Relaxed structures: HfZrTi2O8

One point defect at a time was put into HfZrTi2O8: O vacancy (site 1 of 2); O vacancy (site 2 of 2); Cu interstitial. The perfect cell has 24 atoms. Its lattice was held, and the atoms relaxed.

A neutral O vacancy (site 1 of 2) in HfZrTi2O8 (I-4), 24-atom cell, relaxed in PBEsol (VASP):
23
Lattice="-2.4684 2.4684 5.184 2.4684 -2.4684 5.184 4.9367 4.9367 0" pbc="T T T"
Ti 2.457 2.42 0.048
O 3.758 3.979 1.682
Ti 2.366 0.068 2.514
Hf 4.936 2.468 2.612
O 1.559 -1.319 3.453
O 3.368 1.335 3.463
O 1.527 3.632 3.524
O 3.371 6.247 3.463
O 0.94 1.221 4.145
O 4.047 3.643 4.308
Ti 0.034 0.012 5.249
Zr 2.471 2.437 5.18
O 1.436 -0.902 6.098
O 3.592 0.891 6.128
O 1.324 3.977 6.128
O 3.693 6.02 6.126
O 3.676 3.467 6.838
O 1.294 1.54 6.863
Hf 2.441 0.036 7.797
Ti 4.923 2.456 7.773
O 3.338 3.781 9.45
O 1.592 1.056 9.562
Zr 4.883 4.909 10.323

A neutral O vacancy (site 2 of 2) in HfZrTi2O8 (I-4), 24-atom cell, relaxed in PBEsol (VASP):
23
Lattice="-2.4684 2.4684 5.184 2.4684 -2.4684 5.184 4.9367 4.9367 0" pbc="T T T"
O 3.732 4.021 1.69
O 1.088 0.93 1.792
Ti 2.444 0.029 2.619
Hf 4.927 2.494 2.586
Ti 2.466 4.92 2.705
O 1.518 -1.317 3.499
O 3.417 1.339 3.502
O 1.531 3.491 3.5
O 3.617 6.177 3.557
O 4.031 3.636 4.272
Ti 0.035 0.124 5.113
Zr 2.457 -2.438 5.214
Zr 2.516 2.478 5.188
O 1.304 -0.891 6.051
O 3.615 0.883 6.07
O 1.306 4.024 6.1
O 3.587 5.848 6.094
O 1.217 1.509 6.739
O 3.595 3.322 6.958
Hf 2.405 0.067 7.701
O 1.527 1.192 9.419
O 3.502 3.729 9.426
Ti 2.491 2.484 10.353

A neutral Cu interstitial in HfZrTi2O8 (I-4), 24-atom cell, spin-polarized, relaxed in PBEsol (VASP):
25
Lattice="-2.4684 2.4684 5.184 2.4684 -2.4684 5.184 4.9367 4.9367 0" pbc="T T T"
O 1.287 0.978 1.559
O 3.793 4.076 1.816
Ti 2.468 0 2.691
Ti 2.468 4.937 2.89
O 1.49 -1.367 3.493
O 3.447 1.367 3.493
O 1.425 3.561 3.561
O 3.512 6.313 3.561
O 1.016 1.22 4.095
O 3.911 3.722 4.328
Ti 0.029 0.118 5.194
Zr 2.351 2.447 5.171
Zr -2.351 2.489 5.171
Ti -0.029 4.819 5.194
Cu 4.937 2.468 5.579
O 1.382 -0.889 6.054
O 3.555 0.889 6.054
O 1.369 4.045 6.103
O 3.567 5.829 6.103
O 1.181 1.49 6.743
O 3.612 3.329 7
Hf 2.468 0 7.684
Hf 2.468 4.937 7.746
O 1.453 1.249 9.279
O 3.495 3.683 9.512
